Relaxed structures: ZrCS

Films of ZrCS with (010) faces were cut to different thicknesses. Each has the bulk's composition, and bare surfaces. Indices refer to the conventional cell of the ordered crystal (C2/m). The in-plane lattice was held at the bulk's, and all atoms relaxed.

The (010) surface of ZrCS (C2/m), 3.6 Å film, relaxed in PBE (Quantum ESPRESSO):
12
Lattice="6.7623 -0.0014 0 -2.802 7.5344 0 0 0 14.7935" pbc="T T F"
S 2.681 1.883 5.646
S 1.28 5.65 5.646
C 6.144 0.286 7.397
Zr 4.391 1.841 7.397
Zr 0.97 1.924 7.397
C -0.783 3.48 7.397
C 4.743 4.053 7.397
Zr 2.99 5.609 7.397
Zr -0.431 5.692 7.397
C -2.184 7.247 7.397
S 2.681 1.883 9.148
S 1.28 5.65 9.148

The (010) surface of ZrCS (C2/m), 5.4 Å film, relaxed in PBE (Quantum ESPRESSO):
18
Lattice="6.7623 -0.0014 0 -2.802 7.5344 0 0 0 16.5871" pbc="T T F"
S 2.161 2.718 5.992
S 1.8 4.815 5.992
C 6.299 0.466 6.702
C -2.338 7.067 6.702
Zr 4.739 2.23 6.756
Zr -0.779 5.303 6.756
S 3.251 1.124 8.294
Zr 0.746 1.758 8.294
C -0.762 3.419 8.294
C 4.722 4.114 8.294
Zr 3.214 5.775 8.294
S 0.709 6.409 8.294
Zr 4.739 2.23 9.831
Zr -0.779 5.303 9.831
C 6.299 0.466 9.886
C -2.338 7.067 9.886
S 2.161 2.718 10.595
S 1.8 4.815 10.595

The (010) surface of ZrCS (C2/m), 7.2 Å film, relaxed in PBE (Quantum ESPRESSO):
24
Lattice="6.7623 -0.0014 0 -2.802 7.5344 0 0 0 18.3806" pbc="T T F"
S 2.211 2.746 6.14
S 1.749 4.787 6.14
C 6.35 0.502 6.557
C -2.39 7.031 6.557
Zr 4.759 2.321 6.744
Zr -0.799 5.212 6.744
S 3.223 1.036 8.231
S 0.738 6.497 8.231
C -0.755 3.413 8.325
C 4.715 4.12 8.325
Zr 0.616 1.528 8.424
Zr 3.345 6.005 8.424
Zr 4.746 2.237 9.956
Zr -0.785 5.296 9.956
C 6.116 0.353 10.056
C -2.156 7.18 10.056
S 2.139 2.73 10.15
S 1.822 4.803 10.15
Zr 0.602 1.445 11.636
Zr 3.358 6.088 11.636
C -0.989 3.264 11.824
C 4.949 4.269 11.824
S 3.15 1.019 12.241
S 0.81 6.514 12.241
